Relaxed structures: KAuSe2

One point defect at a time was put into KAuSe2: K vacancy; Se vacancy; Au vacancy. The perfect cell has 32 atoms. Its lattice was held, and the atoms relaxed.

A neutral K vacancy in KAuSe2 (P4/mbm), 32-atom cell, relaxed in r2SCAN:
{"group": "I4/m", "cell": {"a": 10.998, "c": 14.776}, "sites": [["Au", "8f", 0.25, 0.25, 0.25], ["Au", "8h", 0.2481, 0.2485, 0.5], ["K", "2b", 0, 0, 0.5], ["K", "4c", 0, 0.5, 0], ["K", "4d", 0, 0.5, 0.25], ["K", "4e", 0, 0, 0.2269], ["Se", "16i", 0.0973, 0.751, 0.3743], ["Se", "16i", 0.0998, 0.7457, 0.1243]]}

A neutral K vacancy in KAuSe2 (P4/mbm), 32-atom cell, relaxed in PBEsol:
{"group": "I4/m", "cell": {"a": 10.831, "c": 14.763}, "sites": [["Au", "8f", 0.25, 0.25, 0.25], ["Au", "8h", 0.2481, 0.7518, 0.5], ["K", "2b", 0, 0, 0.5], ["K", "4c", 0, 0.5, 0], ["K", "4d", 0, 0.5, 0.25], ["K", "4e", 0, 0, 0.2283], ["Se", "16i", 0.0961, 0.751, 0.3742], ["Se", "16i", 0.099, 0.7461, 0.1241]]}

A neutral Se vacancy in KAuSe2 (P4/mbm), 32-atom cell, relaxed in r2SCAN:
{"group": "Imm2", "cell": {"a": 10.998, "b": 14.776, "c": 10.998}, "sites": [["Au", "4d", 0, 0.1197, 0.995], ["Au", "4d", 0, 0.1252, 0.4952], ["Au", "4d", 0, 0.3712, 0.0058], ["Au", "4d", 0, 0.3753, 0.5041], ["K", "8e", 0.2474, 0.3723, 0.7502], ["K", "8e", 0.2481, 0.3752, 0.2493], ["Se", "2a", 0, 0, 0.8441], ["Se", "2b", 0, 0.5, 0.1559], ["Se", "2b", 0, 0.5, 0.8571], ["Se", "4c", 0.1519, 0, 0.4892], ["Se", "4c", 0.1533, 0.5, 0.5034], ["Se", "4d", 0, 0.2411, 0.1541], ["Se", "4d", 0, 0.2536, 0.8457], ["Se", "8e", 0.152, 0.2502, 0.5016]]}

A neutral Se vacancy in KAuSe2 (P4/mbm), 32-atom cell, relaxed in PBEsol:
{"group": "Imm2", "cell": {"a": 10.831, "b": 14.763, "c": 10.831}, "sites": [["Au", "4d", 0, 0.1196, 0.994], ["Au", "4d", 0, 0.1252, 0.4959], ["Au", "4d", 0, 0.3712, 0.0057], ["Au", "4d", 0, 0.3753, 0.5046], ["K", "8e", 0.2478, 0.3751, 0.2495], ["K", "8e", 0.2485, 0.3728, 0.7504], ["Se", "2a", 0, 0, 0.8419], ["Se", "2b", 0, 0.5, 0.1565], ["Se", "2b", 0, 0.5, 0.8563], ["Se", "4c", 0.1529, 0, 0.4905], ["Se", "4c", 0.1542, 0.5, 0.5031], ["Se", "4d", 0, 0.2408, 0.1539], ["Se", "4d", 0, 0.2537, 0.8443], ["Se", "8e", 0.1529, 0.2503, 0.5021]]}

A neutral Au vacancy in KAuSe2 (P4/mbm), 32-atom cell, spin-polarized, relaxed in r2SCAN:
{"group": "Immm", "cell": {"a": 10.998, "b": 10.998, "c": 14.776}, "sites": [["Au", "2a", 0, 0, 0], ["Au", "2b", 0, 0.5, 0.5], ["Au", "2c", 0, 0, 0.5], ["Au", "4i", 0, 0, 0.2501], ["Au", "4j", 0, 0.5, 0.2578], ["K", "8k", 0.25, 0.25, 0.25], ["K", "8n", 0.245, 0.2475, 0], ["Se", "8l", 0, 0.1518, 0.1255], ["Se", "8l", 0, 0.1521, 0.3752], ["Se", "8m", 0.1098, 0.5, 0.1086], ["Se", "8m", 0.1578, 0.5, 0.3802]]}

A neutral Au vacancy in KAuSe2 (P4/mbm), 32-atom cell, spin-polarized, relaxed in PBEsol:
{"group": "Immm", "cell": {"a": 10.831, "b": 10.831, "c": 14.763}, "sites": [["Au", "2a", 0, 0, 0], ["Au", "2b", 0, 0.5, 0.5], ["Au", "2c", 0, 0, 0.5], ["Au", "4i", 0, 0, 0.2502], ["Au", "4j", 0, 0.5, 0.2559], ["K", "8k", 0.25, 0.25, 0.25], ["K", "8n", 0.2457, 0.247, 0], ["Se", "8l", 0, 0.1529, 0.1255], ["Se", "8l", 0, 0.1532, 0.3751], ["Se", "8m", 0.1111, 0.5, 0.1064], ["Se", "8m", 0.1579, 0.5, 0.3794]]}
